Relaxed structures: Sr4In2N

In Sr4In2N, every N atom was replaced by C or P. Each began in the structure of Sr4In2N, and the atoms and the lattice relaxed within its symmetry.

Sr4In2N (I41/amd), relaxed in r2SCAN (VASP):
{"group": "I4_1/amd", "origin": 2, "cell": {"a": 5.247, "c": 30.664}, "sites": [["In", "8e", 0, 0.25, 0.2836], ["N", "4a", 0, 0.25, 0.875], ["Sr", "8e", 0, 0.25, 0.1253], ["Sr", "8e", 0, 0.25, 0.7928]]}

Sr4In2N (I41/amd), relaxed in PBEsol (VASP):
{"group": "I4_1/amd", "origin": 2, "cell": {"a": 5.19, "c": 30.278}, "sites": [["In", "8e", 0, 0.25, 0.284], ["N", "4a", 0, 0.25, 0.875], ["Sr", "8e", 0, 0.25, 0.1255], ["Sr", "8e", 0, 0.25, 0.7926]]}

Sr4In2C (I41/amd), relaxed in PBEsol (VASP):
{"group": "I4_1/amd", "origin": 2, "cell": {"a": 5.231, "c": 31.618}, "sites": [["C", "4a", 0, 0.25, 0.875], ["In", "8e", 0, 0.25, 0.283], ["Sr", "8e", 0, 0.25, 0.1227], ["Sr", "8e", 0, 0.25, 0.7916]]}

Sr4In2P (I41/amd), unstable to distortion according to a learned potential, relaxed in PBEsol (VASP):
{"group": "I4_1/amd", "origin": 2, "cell": {"a": 5.652, "c": 31.693}, "sites": [["In", "8e", 0, 0.25, 0.2837], ["P", "4a", 0, 0.25, 0.875], ["Sr", "8e", 0, 0.25, 0.1205], ["Sr", "8e", 0, 0.25, 0.7847]]}
